Relaxed structures: LiScTi2O6

One point defect at a time was put into LiScTi2O6: Li vacancy; Sc-on-Li antisite; Li-on-Sc antisite. The perfect cell has 40 atoms. Its lattice was held, and the atoms relaxed.

LiScTi2O6 (R3), relaxed in r2SCAN:
{"group": "R3", "cell": {"a": 5.137, "c": 13.682}, "sites": [["Li", "3a", 0, 0, 0.295], ["O", "9b", 0.0449, 0.7042, 0.0761], ["O", "9b", 0.061, 0.3476, 0.5738], ["Sc", "3a", 0, 0, 0.7961], ["Ti", "3a", 0, 0, 0.0119], ["Ti", "3a", 0, 0, 0.5131]]}

A neutral Li vacancy in LiScTi2O6 (R3), 40-atom cell, spin-polarized, relaxed in r2SCAN:
{"group": "R3", "cell": {"a": 10.275, "c": 13.682}, "sites": [["Li", "9b", 0.1671, 0.8301, 0.0384], ["O", "9b", 0.0225, 0.1701, 0.9234], ["O", "9b", 0.0231, 0.6707, 0.9249], ["O", "9b", 0.031, 0.8589, 0.4253], ["O", "9b", 0.0323, 0.359, 0.4253], ["O", "9b", 0.1319, 0.6747, 0.4263], ["O", "9b", 0.1483, 0.477, 0.9243], ["O", "9b", 0.1584, 0.1348, 0.0932], ["O", "9b", 0.1674, 0.021, 0.5858], ["Sc", "3a", 0, 0, 0.2064], ["Sc", "9b", 0.1658, 0.8321, 0.5376], ["Ti", "3a", 0, 0, 0.4908], ["Ti", "3a", 0, 0, 0.9884], ["Ti", "9b", 0.1667, 0.3359, 0.822], ["Ti", "9b", 0.1682, 0.3373, 0.3219]]}

A neutral Li vacancy in LiScTi2O6 (R3), 40-atom cell, spin-polarized, relaxed in PBEsol:
{"group": "R3", "cell": {"a": 10.248, "c": 13.614}, "sites": [["Li", "9b", 0.1673, 0.8306, 0.0391], ["O", "9b", 0.0227, 0.1704, 0.9233], ["O", "9b", 0.0234, 0.6712, 0.9246], ["O", "9b", 0.0315, 0.8591, 0.4251], ["O", "9b", 0.0331, 0.3595, 0.4251], ["O", "9b", 0.1316, 0.6748, 0.426], ["O", "9b", 0.1484, 0.4771, 0.9242], ["O", "9b", 0.1581, 0.1343, 0.093], ["O", "9b", 0.1673, 0.0211, 0.5855], ["Sc", "3a", 0, 0, 0.2065], ["Sc", "9b", 0.166, 0.8322, 0.5376], ["Ti", "3a", 0, 0, 0.4911], ["Ti", "3a", 0, 0, 0.9888], ["Ti", "9b", 0.167, 0.3355, 0.8226], ["Ti", "9b", 0.1684, 0.3371, 0.3223]]}

A neutral Sc-on-Li antisite in LiScTi2O6 (R3), 40-atom cell, spin-polarized, relaxed in r2SCAN:
{"group": "R3", "cell": {"a": 10.275, "c": 13.682}, "sites": [["Li", "9b", 0.0048, 0.5016, 0.7048], ["O", "9b", 0.0209, 0.1696, 0.9231], ["O", "9b", 0.0216, 0.6722, 0.9226], ["O", "9b", 0.0262, 0.8521, 0.4245], ["O", "9b", 0.0309, 0.3565, 0.4254], ["O", "9b", 0.1497, 0.6741, 0.4256], ["O", "9b", 0.1498, 0.4758, 0.9219], ["O", "9b", 0.1573, 0.0161, 0.5928], ["O", "9b", 0.1594, 0.1378, 0.0919], ["Sc", "3a", 0, 0, 0.2014], ["Sc", "3a", 0, 0, 0.7037], ["Sc", "9b", 0.0012, 0.4998, 0.2043], ["Ti", "3a", 0, 0, 0.4853], ["Ti", "3a", 0, 0, 0.9889], ["Ti", "9b", 0.0104, 0.5075, 0.9918], ["Ti", "9b", 0.1676, 0.3389, 0.8239]]}

A neutral Sc-on-Li antisite in LiScTi2O6 (R3), 40-atom cell, spin-polarized, relaxed in PBEsol:
{"group": "R3", "cell": {"a": 10.248, "c": 13.614}, "sites": [["Li", "9b", 0.0046, 0.5016, 0.7052], ["O", "9b", 0.0219, 0.6719, 0.9225], ["O", "9b", 0.022, 0.1705, 0.9226], ["O", "9b", 0.0281, 0.8531, 0.4246], ["O", "9b", 0.0315, 0.3567, 0.4251], ["O", "9b", 0.1494, 0.4761, 0.9214], ["O", "9b", 0.1498, 0.6746, 0.4254], ["O", "9b", 0.1576, 0.0164, 0.5929], ["O", "9b", 0.1593, 0.1376, 0.0912], ["Sc", "3a", 0, 0, 0.2007], ["Sc", "3a", 0, 0, 0.7045], ["Sc", "9b", 0.0003, 0.4994, 0.2049], ["Ti", "3a", 0, 0, 0.4868], ["Ti", "3a", 0, 0, 0.9893], ["Ti", "9b", 0.01, 0.5069, 0.9919], ["Ti", "9b", 0.1675, 0.3387, 0.8241]]}

A neutral Li-on-Sc antisite in LiScTi2O6 (R3), 40-atom cell, spin-polarized, relaxed in r2SCAN:
{"group": "R3", "cell": {"a": 10.275, "c": 13.682}, "sites": [["Li", "3a", 0, 0, 0.2232], ["Li", "3a", 0, 0, 0.7003], ["Li", "9b", 0.1697, 0.3405, 0.0388], ["O", "9b", 0.0001, 0.7995, 0.7604], ["O", "9b", 0.0194, 0.1695, 0.921], ["O", "9b", 0.0266, 0.673, 0.9249], ["O", "9b", 0.0292, 0.8561, 0.4265], ["O", "9b", 0.0315, 0.3546, 0.4264], ["O", "9b", 0.1477, 0.4765, 0.9229], ["O", "9b", 0.1594, 0.1362, 0.0855], ["O", "9b", 0.1636, 0.0198, 0.5909], ["Sc", "9b", 0.0028, 0.5064, 0.204], ["Ti", "3a", 0, 0, 0.4878], ["Ti", "3a", 0, 0, 0.9878], ["Ti", "9b", 0.0072, 0.5007, 0.9861], ["Ti", "9b", 0.1619, 0.3366, 0.8252]]}

A neutral Li-on-Sc antisite in LiScTi2O6 (R3), 40-atom cell, spin-polarized, relaxed in PBEsol:
{"group": "R3", "cell": {"a": 10.248, "c": 13.614}, "sites": [["Li", "3a", 0, 0, 0.2127], ["Li", "3a", 0, 0, 0.703], ["Li", "9b", 0.1664, 0.8277, 0.0385], ["O", "9b", 0.0226, 0.1694, 0.9208], ["O", "9b", 0.0253, 0.6697, 0.9239], ["O", "9b", 0.0309, 0.3553, 0.4264], ["O", "9b", 0.0312, 0.8568, 0.4269], ["O", "9b", 0.1377, 0.6704, 0.4278], ["O", "9b", 0.1469, 0.4739, 0.9234], ["O", "9b", 0.1626, 0.1367, 0.0849], ["O", "9b", 0.1626, 0.0181, 0.591], ["Sc", "9b", 0.1637, 0.8301, 0.5385], ["Ti", "3a", 0, 0, 0.4893], ["Ti", "3a", 0, 0, 0.9926], ["Ti", "9b", 0.0064, 0.4989, 0.9874], ["Ti", "9b", 0.1674, 0.3414, 0.8235]]}
